Relaxed structures: RbAu3Se2

In RbAu3Se2, every Se atom was replaced by S or Te. Each began in the structure of RbAu3Se2, and the atoms and the lattice relaxed within its symmetry.

RbAu3Se2 (P-3m1), relaxed in PBEsol+D3(BJ) (GPAW) (doubtful: it relaxed to a cell whose proportions differ from the given one's by over 8%):
{"group": "P-3m1", "cell": {"a": 5.954, "c": 4.921}, "sites": [["Au", "3f", 0, 0.5, 0.5], ["Rb", "1a", 0, 0, 0], ["Se", "2d", "1/3", "2/3", 0.1398]]}

RbAu3Se2 (P-3m1), relaxed in SCAN (VASP):
{"group": "P-3m1", "cell": {"a": 6.148, "c": 5.293}, "sites": [["Au", "3f", 0, 0.5, 0.5], ["Rb", "1a", 0, 0, 0], ["Se", "2d", "1/3", "2/3", 0.1865]]}

RbAu3Se2 (P-3m1), relaxed in mBEEF (VASP):
{"group": "P-3m1", "cell": {"a": 6.204, "c": 5.725}, "sites": [["Au", "3f", 0, 0.5, 0.5], ["Rb", "1a", 0, 0, 0], ["Se", "2d", "1/3", "2/3", 0.215]]}

RbAu3S2 (P-3m1), relaxed in PBEsol (VASP) (doubtful: two programs disagree under PBEsol):
{"group": "P-3m1", "cell": {"a": 6.013, "c": 5.156}, "sites": [["Au", "3f", 0, 0.5, 0.5], ["Rb", "1a", 0, 0, 0], ["S", "2d", "1/3", "2/3", 0.1996]]}

RbAu3S2 (P-3m1), relaxed in mBEEF (VASP):
{"group": "P-3m1", "cell": {"a": 6.227, "c": 5.428}, "sites": [["Au", "3f", 0, 0.5, 0.5], ["Rb", "1a", 0, 0, 0], ["S", "2d", "1/3", "2/3", 0.2351]]}

RbAu3Te2 (P-3m1), unstable to distortion according to a learned potential, relaxed in r2SCAN (VASP) (doubtful: two programs disagree under PBEsol):
{"group": "P-3m1", "cell": {"a": 6.383, "c": 5.801}, "sites": [["Au", "3f", 0, 0.5, 0.5], ["Rb", "1a", 0, 0, 0], ["Te", "2d", "1/3", "2/3", 0.1798]]}

RbAu3Te2 (P-3m1), unstable to distortion according to a learned potential, relaxed in PBEsol+D3(BJ) (GPAW) (doubtful: it relaxed to a cell whose proportions differ from the given one's by over 8%):
{"group": "P-3m1", "cell": {"a": 6.189, "c": 5.077}, "sites": [["Au", "3f", 0, 0.5, 0.5], ["Rb", "1a", 0, 0, 0], ["Te", "2d", "1/3", "2/3", 0.1247]]}

RbAu3Te2 (P-3m1), unstable to distortion according to a learned potential, relaxed in mBEEF (VASP) (doubtful: it relaxed to a cell whose proportions differ from the given one's by over 8%):
{"group": "P-3m1", "cell": {"a": 6.64, "c": 5.831}, "sites": [["Au", "3f", 0, 0.5, 0.5], ["Rb", "1a", 0, 0, 0], ["Te", "2d", "1/3", "2/3", 0.2077]]}

RbAu3S2 (P-3m1), held on the lattice of RbAu3Se2, relaxed in HSE06 (VASP) (doubtful: two programs disagree under PBEsol):
{"group": "P-3m1", "cell": {"a": 6.257, "c": 5.664}, "sites": [["Au", "3f", 0, 0.5, 0.5], ["Rb", "1a", 0, 0, 0], ["S", "2d", "1/3", "2/3", 0.2413]]}

RbAu3S2 (P-3m1), held on the lattice of RbAu3Se2, relaxed in PBEsol (VASP) (doubtful: two programs disagree under PBEsol):
{"group": "P-3m1", "cell": {"a": 6.013, "c": 5.372}, "sites": [["Au", "3f", 0, 0.5, 0.5], ["Rb", "1a", 0, 0, 0], ["S", "2d", "1/3", "2/3", 0.2114]]}

RbAu3S2 (P-3m1), held on the lattice of RbAu3Se2, relaxed in r2SCAN (VASP) (doubtful: two programs disagree under PBEsol):
{"group": "P-3m1", "cell": {"a": 6.174, "c": 5.394}, "sites": [["Au", "3f", 0, 0.5, 0.5], ["Rb", "1a", 0, 0, 0], ["S", "2d", "1/3", "2/3", 0.2207]]}

RbAu3S2 (P-3m1), held on the lattice of RbAu3Se2, relaxed in PBEsol+D3(BJ) (GPAW) (doubtful: it relaxed to a cell whose proportions differ from the given one's by over 8%):
{"group": "P-3m1", "cell": {"a": 5.953, "c": 4.923}, "sites": [["Au", "3f", 0, 0.5, 0.5], ["Rb", "1a", 0, 0, 0], ["S", "2d", "1/3", "2/3", 0.1751]]}

RbAu3S2 (P-3m1), held on the lattice of RbAu3Se2, relaxed in mBEEF (VASP):
{"group": "P-3m1", "cell": {"a": 6.205, "c": 5.726}, "sites": [["Au", "3f", 0, 0.5, 0.5], ["Rb", "1a", 0, 0, 0], ["S", "2d", "1/3", "2/3", 0.2466]]}
